Relaxed structures: CuInS2

Superlattices of CuInS2 and AgInS2 were built with (001) interfaces. Each has n planes of Cu and then n of Ag, and n was varied. Indices refer to the conventional cell of the ordered crystal (P-4m2). Each stands free: its atoms and lattice relaxed, so the two kinds of layer share one in-plane lattice. The two pure crystals are given unstrained, in the same structure.

CuInS2 (P-4m2), relaxed in PBEsol (Quantum ESPRESSO):
{"group": "P-4m2", "cell": {"a": 3.899, "c": 5.442}, "sites": [["Cu", "1a", 0, 0, 0], ["In", "1c", 0.5, 0.5, 0.5], ["S", "2g", 0, 0.5, 0.218]]}

CuAgIn2S4 (P-4m2), 2 + 2 superlattice, relaxed in PBEsol (Quantum ESPRESSO):
{"group": "P-4m2", "cell": {"a": 3.946, "c": 22.822}, "sites": [["Ag", "2e", 0, 0, 0.1324], ["Cu", "2e", 0, 0, 0.3824], ["In", "1b", 0.5, 0.5, 0], ["In", "1c", 0.5, 0.5, 0.5], ["In", "2f", 0.5, 0.5, 0.2649], ["S", "2g", 0, 0.5, 0.1996], ["S", "2g", 0, 0.5, 0.4336], ["S", "2g", 0, 0.5, 0.6686], ["S", "2g", 0, 0.5, 0.9346]]}

AgInS2 (P-4m2), relaxed in PBEsol (Quantum ESPRESSO):
{"group": "P-4m2", "cell": {"a": 4.009, "c": 5.92}, "sites": [["Ag", "1a", 0, 0, 0], ["In", "1c", 0.5, 0.5, 0.5], ["S", "2g", 0, 0.5, 0.2524]]}
